Relaxed structures: TiCd

Films of TiCd with (100) faces were cut to different thicknesses. Each has the bulk's composition, and bare surfaces. The in-plane lattice was held at the bulk's, and all atoms relaxed.

TiCd (P4/nmm), relaxed in PBE (SIESTA):
{"group": "P4/nmm", "origin": 2, "cell": {"a": 2.918, "c": 9.013}, "sites": [["Cd", "2c", 0.25, 0.25, 0.8661], ["Ti", "2c", 0.25, 0.25, 0.3915]]}

The (100) surface of TiCd (P4/nmm), 5.7 Å film, relaxed in PBEsol (VASP):
8
Lattice="2.8635 0 0 0 8.8666 0 0 0 17.2956" pbc="T T F"
Ti 0 4.42 6.515
Cd 1.432 1.617 6.85
Cd 0 7.823 7.09
Ti 1.432 5.596 8.376
Ti 0 3.27 8.919
Cd 1.432 1.044 10.205
Cd 0 7.25 10.446
Ti 1.432 4.446 10.78

The (100) surface of TiCd (P4/nmm), 5.7 Å film, relaxed in PBE (SIESTA):
8
Lattice="2.9183 0 0 0 9.0133 0 0 0 17.2956" pbc="T T F"
Ti 0 4.51 6.484
Cd 1.459 1.663 6.81
Cd 0 7.938 7.08
Ti 1.459 5.681 8.38
Ti 0 3.332 8.916
Cd 1.459 1.075 10.215
Cd 0 7.35 10.486
Ti 1.459 4.503 10.812

The (100) surface of TiCd (P4/nmm), 7.2 Å film, relaxed in PBEsol (VASP):
10
Lattice="2.8635 0 0 0 8.8666 0 0 0 18.7275" pbc="T T F"
Cd 0 7.389 6.409
Ti 0 3.688 6.677
Cd 1.432 1.187 7.553
Ti 1.432 5.418 8.062
Ti 0 3.369 9.364
Cd 0 7.882 9.364
Ti 1.432 5.418 10.666
Cd 1.432 1.187 11.174
Ti 0 3.688 12.05
Cd 0 7.389 12.318

The (100) surface of TiCd (P4/nmm), 7.2 Å film, relaxed in PBE (SIESTA):
10
Lattice="2.9183 0 0 0 9.0133 0 0 0 18.7275" pbc="T T F"
Cd 0 7.466 6.336
Ti 0 3.768 6.633
Cd 1.459 1.225 7.542
Ti 1.459 5.506 8.044
Ti 0 3.454 9.364
Cd 0 8.003 9.364
Ti 1.459 5.506 10.684
Cd 1.459 1.225 11.185
Ti 0 3.768 12.095
Cd 0 7.466 12.391

The (100) surface of TiCd (P4/nmm), 8.6 Å film, relaxed in PBEsol (VASP):
12
Lattice="2.8635 0 0 0 8.8666 0 0 0 20.1594" pbc="T T F"
Cd 1.432 2.448 6.659
Ti 0 5.184 6.723
Cd 0 8.352 7.03
Ti 1.432 6.287 8.666
Ti 0 3.864 9.046
Cd 1.432 1.07 9.314
Cd 0 7.796 10.846
Ti 1.432 5.002 11.113
Ti 0 2.58 11.493
Cd 1.432 0.514 13.129
Ti 1.432 3.683 13.436
Cd 0 6.419 13.5

The (100) surface of TiCd (P4/nmm), 8.6 Å film, relaxed in PBE (SIESTA):
12
Lattice="2.9183 0 0 0 9.0133 0 0 0 20.1594" pbc="T T F"
Cd 1.459 2.499 6.594
Ti 0 5.266 6.664
Cd 0 8.476 7.009
Ti 1.459 6.366 8.634
Ti 0 3.933 9.032
Cd 1.459 1.11 9.324
Cd 0 7.903 10.835
Ti 1.459 5.08 11.127
Ti 0 2.647 11.525
Cd 1.459 0.537 13.15
Ti 1.459 3.748 13.496
Cd 0 6.514 13.565

The (100) surface of TiCd (P4/nmm), 10.0 Å film, relaxed in PBEsol (VASP):
14
Lattice="2.8635 0 0 0 8.8666 0 0 0 21.5913" pbc="T T F"
Cd 0 7.324 6.399
Ti 0 3.775 6.691
Cd 1.432 1.22 7.497
Ti 1.432 5.434 8.139
Cd 0 7.787 9.335
Ti 0 3.386 9.391
Cd 1.432 1.141 10.796
Ti 1.432 5.357 10.796
Ti 0 3.386 12.2
Cd 0 7.787 12.256
Ti 1.432 5.434 13.453
Cd 1.432 1.22 14.094
Ti 0 3.775 14.9
Cd 0 7.324 15.192

The (100) surface of TiCd (P4/nmm), 10.0 Å film, relaxed in PBE (SIESTA):
14
Lattice="2.9183 0 0 0 9.0133 0 0 0 21.5913" pbc="T T F"
Cd 0 7.352 6.263
Ti 0 3.855 6.626
Cd 1.459 1.26 7.461
Ti 1.459 5.526 8.098
Cd 0 7.925 9.282
Ti 0 3.471 9.37
Cd 1.459 1.181 10.796
Ti 1.459 5.454 10.796
Ti 0 3.471 12.221
Cd 0 7.925 12.31
Ti 1.459 5.526 13.493
Cd 1.459 1.26 14.13
Ti 0 3.855 14.965
Cd 0 7.352 15.329
